Relaxed structures: Mg3Au2Zn

In Mg3Au2Zn, every Au atom was replaced by Cu or Pd. Each began in the structure of Mg3Au2Zn, and the atoms and the lattice relaxed within its symmetry.

Mg3Cu2Zn (Cmmm), relaxed in PBEsol (GPAW):
{"group": "Cmmm", "cell": {"a": 4.494, "b": 13.457, "c": 3.117}, "sites": [["Cu", "4j", 0, 0.1634, 0.5], ["Mg", "2a", 0, 0, 0], ["Mg", "4i", 0, 0.3273, 0], ["Zn", "2c", 0, 0.5, 0.5]]}

Mg3Pd2Zn (Cmmm), relaxed in PBEsol (GPAW):
{"group": "Cmmm", "cell": {"a": 4.415, "b": 13.325, "c": 3.265}, "sites": [["Mg", "2a", 0, 0, 0], ["Mg", "4i", 0, 0.3269, 0], ["Pd", "4j", 0, 0.1614, 0.5], ["Zn", "2c", 0, 0.5, 0.5]]}

Mg3Pd2Zn (Cmmm), held on the lattice of Mg3Au2Zn, relaxed in r2SCAN (VASP):
{"group": "Cmmm", "cell": {"a": 4.48, "b": 13.514, "c": 3.432}, "sites": [["Mg", "2a", 0, 0, 0], ["Mg", "4i", 0, 0.3256, 0], ["Pd", "4j", 0, 0.1599, 0.5], ["Zn", "2c", 0, 0.5, 0.5]]}

Mg3Pd2Zn (Cmmm), held on the lattice of Mg3Au2Zn, relaxed in PBEsol (GPAW):
{"group": "Cmmm", "cell": {"a": 4.473, "b": 13.486, "c": 3.427}, "sites": [["Mg", "2a", 0, 0, 0], ["Mg", "4i", 0, 0.3254, 0], ["Pd", "4j", 0, 0.1599, 0.5], ["Zn", "2c", 0, 0.5, 0.5]]}
